Computed properties of Ga4AlP5 (Imm2)

The starting structure is that of GaP (F-43m), with 1/5 of the Ga replaced by Al in one ordered arrangement.

How was it computed?
Structure relaxed by PBE in the program Quantum ESPRESSO. Also run on that structure: the hybrid PBE0@PBE (GPAW). Relaxed separately: the machine-learned potential PET-MAD-S 1.6.

Computing times, on virtual CPUs of a shared server
Method | k-points | One run
PBE (Quantum ESPRESSO) | 7×7×7 | 4.8 min on 8 CPUs
PBE0@PBE (GPAW) | 4×4×4 | not given
PET-MAD-S 1.6 | n/a | under 1 s on 1 CPU
One run is the wall time to compute the 10-atom cell from scratch, at fixed geometry with those k-points, plus any analysis of its bands, orbitals and charges, which differs between methods.

The PBE0@PBE k-mesh misses a band edge, which was reached by a step of 0.20 eV along the PBE bands. The formation energy's elemental references include orthorhombic P.

Where are the atoms?
Orthorhombic, Imm2 (No. 44), with a = 3.893 Å, b = 19.460 Å, c = 5.502 Å
Al 2b (0, 1/2, 0.000)
P 2a (0, 0, 0.749), 4d (0, 0.2000, 0.750), 4d (0, 0.4002, 0.751)
Ga 4d (0, 0.3000, 0.000), 4d (0, 0.1001, 0.000)

Al has 4 P at 2.38 Å; Ga has 4 P at 2.38 to 2.39 Å.

What does the calculation predict?
Property | Method and value
Band gap (eV) | PBE gives 1.63, PBE0@PBE gives 2.92
Formation energy (eV/atom) | PBE gives −0.470, PET-MAD-S 1.6 gives −0.564
Volume per atom (Å³) | PBE gives 20.84, PET-MAD-S 1.6 gives 20.29
Bulk modulus (GPa) | PET-MAD-S 1.6 gives 79
Harmonic-mean hole mass (m_e) | PBE gives 0.23

In PBE the gap is indirect; the valence edge is mainly P p; the conduction edge is mainly Ga p, Ga s and P p.

What is known of its stability?
At 0 K, PET-MAD-S 1.6 finds no imaginary vibration in a supercell of 80 atoms.